Relaxed structures: Ga6AlAsSb6

In Ga6AlAsSb6, one Sb atom in 12 (site 3 of 3) was replaced by Ge, Sn or Te. All runs used one cell of 28 atoms, in which the atoms and the lattice relaxed.

Ge substituting for Sb (site 3 of 3) in Ga6AlAsSb6 (Imm2), 1 in 12, relaxed in r2SCAN:
28
Lattice="4.2473 -0.0031 -6.0203 4.2696 0.0004 6.0361 -2.1301 -14.9821 -3.0223" pbc="T T T"
Al 2.122 -14.838 -8.908
Sb 2.122 -12.911 -4.537
Sb 2.119 -8.575 -4.529
Sb 2.12 -4.184 -4.521
Ga 2.128 -6.384 -3.062
Ga 2.121 -1.957 -3.06
Ga 2.13 -10.754 -3.03
Al 2.132 -14.943 -2.81
As -0.006 -14.935 -1.488
As 4.264 -14.932 -1.481
Sb -0.026 -10.828 -1.511
Sb 4.278 -10.829 -1.504
Sb -0.006 -6.43 -1.514
Sb 4.254 -6.437 -1.508
Sb 4.253 -2.037 -1.489
Ga 0.005 -4.229 -0.064
Ga 4.263 -4.243 -0.053
Ga 0.012 -8.636 -0.048
Ga 4.258 -8.64 -0.04
Ga 0.152 -12.984 0.072
Ga 4.123 -12.983 0.08
Ge 2.132 -12.942 1.536
Sb 2.13 -8.62 1.517
Sb 2.13 -4.196 1.509
Ga 2.144 -10.91 2.884
Ga 2.14 -6.407 2.96
Ga 2.144 -1.963 2.967
Sb 4.264 -2.01 4.554

Ge substituting for Sb (site 3 of 3) in Ga6AlAsSb6 (Imm2), 1 in 12, relaxed in PBEsol:
28
Lattice="4.2338 -0.0031 -5.9998 4.2582 0.0003 6.017 -2.1242 -14.9297 -3.0128" pbc="T T T"
Al 2.115 -14.785 -8.878
Sb 2.115 -12.864 -4.53
Sb 2.112 -8.544 -4.512
Sb 2.113 -4.167 -4.504
Ga 2.124 -10.717 -3.018
Ga 2.121 -6.36 -3.05
Ga 2.113 -1.95 -3.048
Al 2.126 -14.888 -2.8
As -0.008 -14.882 -1.485
As 4.255 -14.879 -1.476
Sb -0.03 -10.795 -1.507
Sb 4.27 -10.795 -1.5
Sb -0.006 -6.411 -1.507
Sb 4.242 -6.417 -1.5
Sb 4.24 -2.029 -1.484
Ga 0.005 -4.216 -0.063
Ga 4.25 -4.229 -0.051
Ga 0.012 -8.61 -0.047
Ga 4.245 -8.613 -0.038
Ga 0.15 -12.941 0.07
Ga 4.113 -12.939 0.079
Ge 2.126 -12.897 1.525
Sb 2.124 -8.588 1.516
Sb 2.124 -4.178 1.506
Ga 2.138 -10.87 2.873
Ga 2.135 -6.381 2.952
Ga 2.139 -1.955 2.96
Sb 4.252 -2.002 4.541

Ge substituting for Sb (site 3 of 3) in Ga6AlAsSb6 (Imm2), 1 in 12, relaxed in HSE06:
28
Lattice="4.271 -0.0025 -6.0398 4.273 0.0008 6.0412 -2.1335 -14.977 -3.0248" pbc="T T T"
Al 2.138 -14.838 -8.934
Sb 2.138 -12.909 -4.553
Sb 2.136 -8.572 -4.542
Sb 2.136 -4.185 -4.537
Ga 2.137 -6.381 -3.062
Ga 2.131 -1.958 -3.065
Ga 2.138 -10.752 -3.037
Al 2.139 -14.94 -2.827
As -0.003 -14.933 -1.501
As 4.281 -14.93 -1.501
Sb -0.022 -10.82 -1.514
Sb 4.296 -10.821 -1.514
Sb -0.001 -6.424 -1.52
Sb 4.273 -6.432 -1.521
Sb 4.272 -2.036 -1.504
Ga 0.001 -4.225 -0.053
Ga 4.273 -4.239 -0.05
Ga 0.007 -8.628 -0.042
Ga 4.268 -8.632 -0.041
Ga 0.142 -12.983 0.069
Ga 4.137 -12.982 0.07
Ge 2.138 -12.937 1.529
Sb 2.137 -8.615 1.515
Sb 2.136 -4.197 1.505
Ga 2.14 -10.901 2.896
Ga 2.138 -6.404 2.972
Ga 2.143 -1.964 2.974
Sb 4.273 -2.009 4.55

Sn substituting for Sb (site 3 of 3) in Ga6AlAsSb6 (Imm2), 1 in 12, relaxed in r2SCAN:
28
Lattice="4.2708 -0.0018 -6.0564 4.294 -0.0009 6.0728 -2.1422 -15.0599 -3.0375" pbc="T T T"
Al 2.136 -15.048 -8.91
Sb 2.137 -12.981 -4.559
Sb 2.131 -8.617 -4.553
Sb 2.131 -4.222 -4.543
Ga 2.139 -10.805 -3.05
Ga 2.138 -6.424 -3.071
Ga 2.128 -1.998 -3.061
Al 2.142 -15.039 -2.838
As -0.003 -15.058 -1.501
Sb -0.026 -10.847 -1.526
Sb 4.299 -10.846 -1.517
Sb -0.004 -6.477 -1.519
Sb 4.278 -6.461 -1.512
Sb 4.278 -2.061 -1.498
Ga 0.054 -13.054 -0.019
Ga 4.248 -13.056 -0.008
Ga 0.013 -8.672 -0.03
Ga 4.28 -8.663 -0.025
Ga 0.006 -4.291 -0.046
Ga 4.286 -4.267 -0.041
Sn 2.141 -12.993 1.548
Sb 2.141 -8.579 1.526
Sb 2.143 -4.201 1.521
As 6.427 -0.002 1.548
Ga 2.158 -10.805 2.948
Ga 2.154 -6.391 2.997
Ga 2.161 -1.985 3.006
Sb 4.288 -2.087 4.586

Sn substituting for Sb (site 3 of 3) in Ga6AlAsSb6 (Imm2), 1 in 12, relaxed in PBEsol:
28
Lattice="4.256 -0.0018 -6.034 4.2821 -0.0008 6.0524 -2.1364 -15.004 -3.0274" pbc="T T T"
Al 2.127 -14.992 -8.879
Sb 2.128 -12.93 -4.548
Sb 2.123 -8.584 -4.536
Sb 2.123 -4.203 -4.526
Ga 2.131 -6.398 -3.058
Ga 2.133 -10.764 -3.038
Ga 2.119 -1.99 -3.048
Al 2.135 -14.98 -2.828
As -0.005 -15.001 -1.498
Sb -0.028 -10.811 -1.522
Sb 4.288 -10.809 -1.512
Sb -0.005 -6.458 -1.512
Sb 4.264 -6.44 -1.504
Sb 4.263 -2.053 -1.494
Ga 0.054 -13.007 -0.021
Ga 4.234 -13.008 -0.008
Ga 0.014 -8.645 -0.028
Ga 4.266 -8.635 -0.023
Ga 0.006 -4.279 -0.044
Ga 4.273 -4.252 -0.04
Sn 2.133 -12.944 1.54
Sb 2.135 -8.542 1.523
Sb 2.137 -4.18 1.516
As 6.408 -0.001 1.543
Ga 2.152 -10.762 2.936
Ga 2.149 -6.361 2.989
Ga 2.156 -1.976 2.998
Sb 4.275 -2.081 4.572

Sn substituting for Sb (site 3 of 3) in Ga6AlAsSb6 (Imm2), 1 in 12, relaxed in HSE06:
28
Lattice="4.2804 0.0025 -6.0942 4.2728 -0.0024 6.0889 -2.1366 -15.0798 -3.0385" pbc="T T T"
Al 2.141 -15.076 -8.954
Sb 2.142 -12.999 -4.565
Sb 2.142 -8.617 -4.575
Sb 2.141 -4.229 -4.567
Ga 2.14 -10.805 -3.071
Ga 2.138 -6.426 -3.077
Ga 2.127 -2.008 -3.074
Al 2.139 -15.072 -2.859
Sb -0.017 -10.852 -1.524
Sb 4.3 -10.847 -1.525
Sb 0.002 -6.481 -1.524
Sb 4.279 -6.464 -1.527
Sb 4.278 -2.069 -1.516
Ga 0.042 -13.073 -0.041
Ga 4.23 -13.075 -0.045
Ga 0.007 -8.67 -0.02
Ga 4.268 -8.659 -0.026
Ga -0.001 -4.296 -0.034
Ga 4.275 -4.272 -0.041
Sb 2.14 -8.583 1.53
Sb 2.139 -4.212 1.523
As 2.136 -0.011 1.534
As 6.416 -0.018 1.532
Sn 2.139 -13.012 1.574
Ga 2.134 -10.807 2.96
Ga 2.136 -6.397 3.017
Ga 2.148 -1.999 3.02
Sb 4.275 -2.096 4.596

Te substituting for Sb (site 3 of 3) in Ga6AlAsSb6 (Imm2), 1 in 12, relaxed in r2SCAN:
28
Lattice="4.3163 0.0092 -6.0937 4.307 -0.0093 6.0871 -2.1533 -15.1145 -3.0206" pbc="T T T"
Ga 4.228 -13.098 -6.161
Al 4.315 -0.039 -5.879
Sb 2.161 -8.612 -4.571
Sb 2.16 -4.236 -4.573
Sb 2.163 -13.045 -4.499
Ga 2.158 -10.799 -3.088
Ga 2.158 -6.421 -3.057
Ga 2.167 -2.03 -3.069
Ga 6.468 -10.74 -3.001
Sb 0.028 -10.864 -1.507
Sb 4.288 -10.872 -1.509
Sb 0.002 -6.468 -1.53
Sb 4.314 -6.482 -1.532
Sb 4.316 -2.096 -1.509
Ga 4.398 -13.113 -0.066
Ga 4.319 -8.661 -0.017
Ga -0.01 -8.649 -0.018
Ga -0.001 -4.283 -0.021
Ga 4.311 -4.302 -0.023
Al 4.312 -0.032 0.18
Sb 2.155 -8.63 1.503
Sb 2.156 -4.25 1.516
As 2.16 -0.022 1.531
As 6.462 -0.025 1.528
Te 2.154 -13.054 1.563
Ga 2.152 -6.438 3.029
Ga 2.144 -2.041 3.018
Sb 4.309 -2.086 4.567

Te substituting for Sb (site 3 of 3) in Ga6AlAsSb6 (Imm2), 1 in 12, relaxed in PBEsol:
28
Lattice="4.3051 0.0043 -6.0725 4.2949 -0.0047 6.0652 -2.1468 -15.0569 -3.0214" pbc="T T T"
Ga 4.22 -13.053 -6.146
Al 4.303 -0.045 -5.861
Sb 2.156 -8.574 -4.561
Sb 2.155 -4.218 -4.563
Sb 2.158 -12.994 -4.491
Ga 2.152 -10.754 -3.085
Ga 2.153 -6.393 -3.051
Ga 2.164 -2.023 -3.061
Ga 6.451 -10.707 -2.997
Sb 0.031 -10.823 -1.509
Sb 4.274 -10.832 -1.511
Sb 4.302 -6.461 -1.531
Sb 0.003 -6.444 -1.53
Sb 4.304 -2.092 -1.508
Ga 4.384 -13.063 -0.072
Ga -0.01 -8.618 -0.022
Ga 4.307 -8.632 -0.021
Ga -0.001 -4.265 -0.026
Ga 4.299 -4.289 -0.025
Al 4.299 -0.035 0.179
Te 2.148 -12.995 1.543
Sb 2.149 -8.595 1.494
Sb 2.149 -4.231 1.505
As 2.155 -0.021 1.524
As 6.444 -0.022 1.52
Ga 2.146 -6.412 3.015
Ga 2.136 -2.031 3.005
Sb 4.297 -2.074 4.542

Te substituting for Sb (site 3 of 3) in Ga6AlAsSb6 (Imm2), 1 in 12, relaxed in HSE06:
28
Lattice="4.3246 0.009 -6.0927 4.3133 -0.0086 6.0848 -2.1574 -15.1326 -3.0206" pbc="T T T"
Ga 4.235 -13.114 -6.158
Al 4.323 -0.036 -5.872
Sb 2.165 -8.626 -4.57
Sb 2.164 -4.243 -4.57
Sb 2.165 -13.067 -4.496
Ga 2.161 -10.817 -3.089
Ga 2.16 -6.433 -3.059
Ga 2.168 -2.033 -3.065
Ga 6.481 -10.76 -3.011
Sb 0.026 -10.877 -1.507
Sb 4.298 -10.883 -1.512
Sb 0 -6.472 -1.528
Sb 4.324 -6.485 -1.535
Sb 4.323 -2.092 -1.508
Ga 4.403 -13.125 -0.065
Ga -0.012 -8.658 -0.021
Ga 4.327 -8.667 -0.023
Ga -0.002 -4.283 -0.022
Ga 4.319 -4.301 -0.027
Al 4.318 -0.032 0.183
Sb 2.159 -8.643 1.498
Sb 2.161 -4.257 1.515
As 2.166 -0.022 1.529
As 6.471 -0.023 1.527
Te 2.156 -13.078 1.562
Ga 2.156 -6.45 3.022
Ga 2.148 -2.044 3.017
Sb 4.314 -2.079 4.571
